Crystal record: Cu8SeO3 (F-43m)

This crystal was derived from Cu2O (Pn-3m) by replacing 25% of the O by Se in an ordered pattern.

We optimised the atoms and lattice with plane-wave HSE06, keeping the symmetry. For comparison we relaxed it with r2SCAN and the machine-learned potential MACE-MPA-0+D3(BJ).

Computing times, on virtual CPUs of a shared AMD EPYC server
Method | k-points | One run
HSE06 | 4×4×4 | 2.7 min on 2 CPUs
r2SCAN | 6×6×6 | 64 s on 1 CPU
r2SCAN+D4 | 6×6×6 | 27 s on 1 CPU
r2SCAN0 | 3×3×3 | 70 s on 2 CPUs
MACE-MPA-0+D3(BJ) | n/a | under 1 s on 1 CPU
One run is the wall time to compute the 12-atom cell from scratch, at fixed geometry with those k-points, plus any analysis of its bands, orbitals and charges, which differs between methods. Semilocal runs correct the energies, forces and stresses of HSE06 and r2SCAN0 for a coarse k-mesh, and a single run's time leaves them out.

A machine-learned potential finds that this structure, once disturbed, distorts and gains at least 73 meV per atom.

Band gap (eV): HSE06 gives 2.07, r2SCAN gives 0.97
Formation energy (eV/atom): HSE06 gives −0.313, r2SCAN gives −0.245, MACE-MPA-0+D3(BJ) gives −0.135
Volume per atom (Å³): HSE06 gives 15.62, r2SCAN gives 15.16, MACE-MPA-0+D3(BJ) gives 14.96
Harmonic-mean electron mass (m_e): r2SCAN gives 0.666

In HSE06 the gap is direct in this ordered cell. r2SCAN0 typically makes a semiconductor's gap 0.7 eV too wide. The hybrid r2SCAN0 in a DFT program disagrees on the band gap, giving 3.09 eV.

At 0 K, HSE06 finds it unstable, with imaginary vibration at the zone centre (down to 36i cm⁻¹).

The crystal is cubic (F-43m). Its primitive cell in fractional coordinates:
a, b, c = 6.424, 6.424, 6.424 Å; α, β, γ = 90°, 60°, 60°
Se 0 0 0
O 0 0.5 0.5
O 0.5 0.25 0.75
O 0.5 0.75 0.25
Cu 0.7499 0.3749 0.6251
Cu 0.7269 0.8634 0.1366
Cu 0.7499 0.8752 0.6251
Cu 0.7269 0.4097 0.1366
Cu 0.2501 0.3749 0.1248
Cu 0.2731 0.8634 0.5903
Cu 0.2501 0.3749 0.6251
Cu 0.2731 0.8634 0.1366